Relaxed structures: SrBi2O4

A uniaxial stress strained SrBi2O4 along [001]. Positive strain is tensile. The atoms and the rest of the lattice relaxed, so that the only stress is the imposed one.

SrBi2O4 (C2/m), -2% uniaxial strain along [001], relaxed in r2SCAN+D3(BJ):
{"group": "C2/m", "cell": {"a": 19.342, "b": 4.337, "c": 5.916, "beta": 93.27}, "sites": [["Bi", "4i", 0.0754, 0.5, 0.2745], ["Bi", "4i", 0.1019, 0, 0.8088], ["O", "4i", 0.0917, 0, 0.1719], ["O", "4i", 0.0945, 0.5, 0.9226], ["O", "4i", 0.1728, 0.5, 0.4237], ["O", "4i", 0.2058, 0, 0.8474], ["Sr", "4i", 0.2345, 0, 0.2617]]}

SrBi2O4 (C2/m), -2% uniaxial strain along [001], relaxed in rVV10:
{"group": "C2/m", "cell": {"a": 19.412, "b": 4.409, "c": 5.982, "beta": 93.43}, "sites": [["Bi", "4i", 0.0735, 0.5, 0.2769], ["Bi", "4i", 0.1003, 0, 0.8059], ["O", "4i", 0.0877, 0.5, 0.9166], ["O", "4i", 0.0897, 0, 0.1737], ["O", "4i", 0.1736, 0.5, 0.423], ["O", "4i", 0.2059, 0, 0.8492], ["Sr", "4i", 0.2342, 0, 0.2619]]}

SrBi2O4 (C2/m), -2% uniaxial strain along [001], relaxed in r2SCAN+rVV10:
{"group": "C2/m", "cell": {"a": 19.308, "b": 4.338, "c": 5.871, "beta": 93.03}, "sites": [["Bi", "4i", 0.0745, 0.5, 0.2728], ["Bi", "4i", 0.1025, 0, 0.8041], ["O", "4i", 0.0914, 0, 0.1702], ["O", "4i", 0.0954, 0.5, 0.9197], ["O", "4i", 0.1716, 0.5, 0.4263], ["O", "4i", 0.2066, 0, 0.8446], ["Sr", "4i", 0.2337, 0, 0.2626]]}

SrBi2O4 (C2/m), -2% uniaxial strain along [001], relaxed in HSE06+D3(BJ):
{"group": "C2/m", "cell": {"a": 19.057, "b": 4.302, "c": 5.796, "beta": 92.86}, "sites": [["Bi", "4i", 0.0729, 0.5, 0.2772], ["Bi", "4i", 0.1004, 0, 0.8051], ["O", "4i", 0.0888, 0, 0.1721], ["O", "4i", 0.0918, 0.5, 0.9205], ["O", "4i", 0.1713, 0.5, 0.4244], ["O", "4i", 0.2051, 0, 0.8454], ["Sr", "4i", 0.2336, 0, 0.2632]]}

SrBi2O4 (C2/m), -1% uniaxial strain along [001], relaxed in r2SCAN+D3(BJ):
{"group": "C2/m", "cell": {"a": 19.303, "b": 4.333, "c": 5.976, "beta": 93.55}, "sites": [["Bi", "4i", 0.0757, 0.5, 0.2752], ["Bi", "4i", 0.101, 0, 0.8129], ["O", "4i", 0.0917, 0, 0.1725], ["O", "4i", 0.0939, 0.5, 0.9259], ["O", "4i", 0.1737, 0.5, 0.4221], ["O", "4i", 0.2052, 0, 0.8501], ["Sr", "4i", 0.2351, 0, 0.2607]]}

SrBi2O4 (C2/m), -1% uniaxial strain along [001], relaxed in rVV10:
{"group": "C2/m", "cell": {"a": 19.373, "b": 4.404, "c": 6.043, "beta": 93.74}, "sites": [["Bi", "4i", 0.0738, 0.5, 0.2769], ["Bi", "4i", 0.0996, 0, 0.8093], ["O", "4i", 0.0875, 0.5, 0.9195], ["O", "4i", 0.0898, 0, 0.1735], ["O", "4i", 0.1743, 0.5, 0.4217], ["O", "4i", 0.2054, 0, 0.8515], ["Sr", "4i", 0.2348, 0, 0.2609]]}

SrBi2O4 (C2/m), -1% uniaxial strain along [001], relaxed in r2SCAN+rVV10:
{"group": "C2/m", "cell": {"a": 19.259, "b": 4.333, "c": 5.931, "beta": 93.26}, "sites": [["Bi", "4i", 0.0748, 0.5, 0.2735], ["Bi", "4i", 0.1018, 0, 0.808], ["O", "4i", 0.0914, 0, 0.1708], ["O", "4i", 0.0949, 0.5, 0.9229], ["O", "4i", 0.1724, 0.5, 0.4252], ["O", "4i", 0.2062, 0, 0.8474], ["Sr", "4i", 0.2343, 0, 0.2616]]}

SrBi2O4 (C2/m), -1% uniaxial strain along [001], relaxed in HSE06+D3(BJ):
{"group": "C2/m", "cell": {"a": 19.018, "b": 4.297, "c": 5.855, "beta": 93.12}, "sites": [["Bi", "4i", 0.0732, 0.5, 0.2775], ["Bi", "4i", 0.0998, 0, 0.8088], ["O", "4i", 0.0888, 0, 0.1724], ["O", "4i", 0.0915, 0.5, 0.9235], ["O", "4i", 0.172, 0.5, 0.4235], ["O", "4i", 0.2047, 0, 0.848], ["Sr", "4i", 0.2342, 0, 0.2622]]}

SrBi2O4 (C2/m), +1% uniaxial strain along [001], relaxed in r2SCAN+D3(BJ):
{"group": "C2/m", "cell": {"a": 19.252, "b": 4.324, "c": 6.097, "beta": 94.3}, "sites": [["Bi", "4i", 0.0768, 0.5, 0.2765], ["Bi", "4i", 0.0992, 0, 0.8209], ["O", "4i", 0.0919, 0, 0.1737], ["O", "4i", 0.0924, 0.5, 0.932], ["O", "4i", 0.1759, 0.5, 0.4175], ["O", "4i", 0.2038, 0, 0.8549], ["Sr", "4i", 0.2365, 0, 0.2585]]}

SrBi2O4 (C2/m), +1% uniaxial strain along [001], relaxed in rVV10:
{"group": "C2/m", "cell": {"a": 19.317, "b": 4.393, "c": 6.166, "beta": 94.48}, "sites": [["Bi", "4i", 0.0748, 0.5, 0.2771], ["Bi", "4i", 0.098, 0, 0.8161], ["O", "4i", 0.0867, 0.5, 0.9251], ["O", "4i", 0.09, 0, 0.1736], ["O", "4i", 0.1762, 0.5, 0.4181], ["O", "4i", 0.2043, 0, 0.8558], ["Sr", "4i", 0.2361, 0, 0.2588]]}

SrBi2O4 (C2/m), +1% uniaxial strain along [001], relaxed in r2SCAN+rVV10:
{"group": "C2/m", "cell": {"a": 19.19, "b": 4.324, "c": 6.051, "beta": 93.87}, "sites": [["Bi", "4i", 0.0756, 0.5, 0.275], ["Bi", "4i", 0.1001, 0, 0.8162], ["O", "4i", 0.0915, 0, 0.1721], ["O", "4i", 0.0935, 0.5, 0.9292], ["O", "4i", 0.1743, 0.5, 0.4214], ["O", "4i", 0.2049, 0, 0.8527], ["Sr", "4i", 0.2356, 0, 0.2594]]}

SrBi2O4 (C2/m), +1% uniaxial strain along [001], relaxed in HSE06+D3(BJ):
{"group": "C2/m", "cell": {"a": 18.959, "b": 4.288, "c": 5.973, "beta": 93.71}, "sites": [["Bi", "4i", 0.074, 0.5, 0.2784], ["Bi", "4i", 0.0984, 0, 0.8164], ["O", "4i", 0.089, 0, 0.1733], ["O", "4i", 0.0906, 0.5, 0.9296], ["O", "4i", 0.1736, 0.5, 0.4206], ["O", "4i", 0.2037, 0, 0.853], ["Sr", "4i", 0.2354, 0, 0.26]]}

SrBi2O4 (C2/m), +2% uniaxial strain along [001], relaxed in r2SCAN+D3(BJ):
{"group": "C2/m", "cell": {"a": 19.244, "b": 4.32, "c": 6.157, "beta": 94.77}, "sites": [["Bi", "4i", 0.0775, 0.5, 0.2768], ["Bi", "4i", 0.0982, 0, 0.8247], ["O", "4i", 0.0917, 0.5, 0.9348], ["O", "4i", 0.0921, 0, 0.1742], ["O", "4i", 0.1771, 0.5, 0.4148], ["O", "4i", 0.2029, 0, 0.857], ["Sr", "4i", 0.2373, 0, 0.2574]]}

SrBi2O4 (C2/m), +2% uniaxial strain along [001], relaxed in rVV10:
{"group": "C2/m", "cell": {"a": 19.304, "b": 4.388, "c": 6.227, "beta": 94.94}, "sites": [["Bi", "4i", 0.0754, 0.5, 0.2769], ["Bi", "4i", 0.0972, 0, 0.8193], ["O", "4i", 0.0863, 0.5, 0.9276], ["O", "4i", 0.0902, 0, 0.1735], ["O", "4i", 0.1772, 0.5, 0.4158], ["O", "4i", 0.2037, 0, 0.8576], ["Sr", "4i", 0.2368, 0, 0.2578]]}

SrBi2O4 (C2/m), +2% uniaxial strain along [001], relaxed in r2SCAN+rVV10:
{"group": "C2/m", "cell": {"a": 19.17, "b": 4.32, "c": 6.111, "beta": 94.27}, "sites": [["Bi", "4i", 0.0762, 0.5, 0.2756], ["Bi", "4i", 0.0991, 0, 0.8201], ["O", "4i", 0.0916, 0, 0.1726], ["O", "4i", 0.0927, 0.5, 0.9321], ["O", "4i", 0.1754, 0.5, 0.4189], ["O", "4i", 0.2041, 0, 0.855], ["Sr", "4i", 0.2363, 0, 0.2584]]}

SrBi2O4 (C2/m), +2% uniaxial strain along [001], relaxed in HSE06+D3(BJ):
{"group": "C2/m", "cell": {"a": 18.945, "b": 4.285, "c": 6.032, "beta": 94.09}, "sites": [["Bi", "4i", 0.0746, 0.5, 0.2789], ["Bi", "4i", 0.0975, 0, 0.8203], ["O", "4i", 0.0891, 0, 0.1739], ["O", "4i", 0.09, 0.5, 0.9326], ["O", "4i", 0.1747, 0.5, 0.4183], ["O", "4i", 0.203, 0, 0.8552], ["Sr", "4i", 0.2362, 0, 0.2589]]}

SrBi2O4 (C2/m), +2% uniaxial strain along [001], other dimensions held, relaxed in r2SCAN+D3(BJ):
{"group": "C2/m", "cell": {"a": 19.274, "b": 4.329, "c": 6.157, "beta": 93.98}, "sites": [["Bi", "4i", 0.0777, 0.5, 0.2797], ["Bi", "4i", 0.0992, 0, 0.8282], ["O", "4i", 0.0927, 0, 0.1779], ["O", "4i", 0.093, 0.5, 0.938], ["O", "4i", 0.1766, 0.5, 0.418], ["O", "4i", 0.2036, 0, 0.8579], ["Sr", "4i", 0.2373, 0, 0.2579]]}

SrBi2O4 (C2/m), +2% uniaxial strain along [001], other dimensions held, relaxed in rVV10:
{"group": "C2/m", "cell": {"a": 19.34, "b": 4.398, "c": 6.227, "beta": 94.15}, "sites": [["Bi", "4i", 0.0757, 0.5, 0.2794], ["Bi", "4i", 0.0982, 0, 0.8227], ["O", "4i", 0.0877, 0.5, 0.9306], ["O", "4i", 0.0907, 0, 0.1769], ["O", "4i", 0.1767, 0.5, 0.4187], ["O", "4i", 0.2043, 0, 0.8585], ["Sr", "4i", 0.2368, 0, 0.2583]]}

SrBi2O4 (C2/m), +2% uniaxial strain along [001], other dimensions held, relaxed in r2SCAN+rVV10:
{"group": "C2/m", "cell": {"a": 19.221, "b": 4.328, "c": 6.111, "beta": 93.62}, "sites": [["Bi", "4i", 0.0766, 0.5, 0.278], ["Bi", "4i", 0.1, 0, 0.8233], ["O", "4i", 0.0923, 0, 0.1758], ["O", "4i", 0.0939, 0.5, 0.9347], ["O", "4i", 0.1751, 0.5, 0.4213], ["O", "4i", 0.2047, 0, 0.8557], ["Sr", "4i", 0.2363, 0, 0.2588]]}

SrBi2O4 (C2/m), +2% uniaxial strain along [001], other dimensions held, relaxed in HSE06+D3(BJ):
{"group": "C2/m", "cell": {"a": 18.991, "b": 4.292, "c": 6.032, "beta": 93.48}, "sites": [["Bi", "4i", 0.0749, 0.5, 0.2808], ["Bi", "4i", 0.0984, 0, 0.8229], ["O", "4i", 0.0897, 0, 0.1766], ["O", "4i", 0.0911, 0.5, 0.9348], ["O", "4i", 0.1743, 0.5, 0.4206], ["O", "4i", 0.2035, 0, 0.8559], ["Sr", "4i", 0.2362, 0, 0.2594]]}
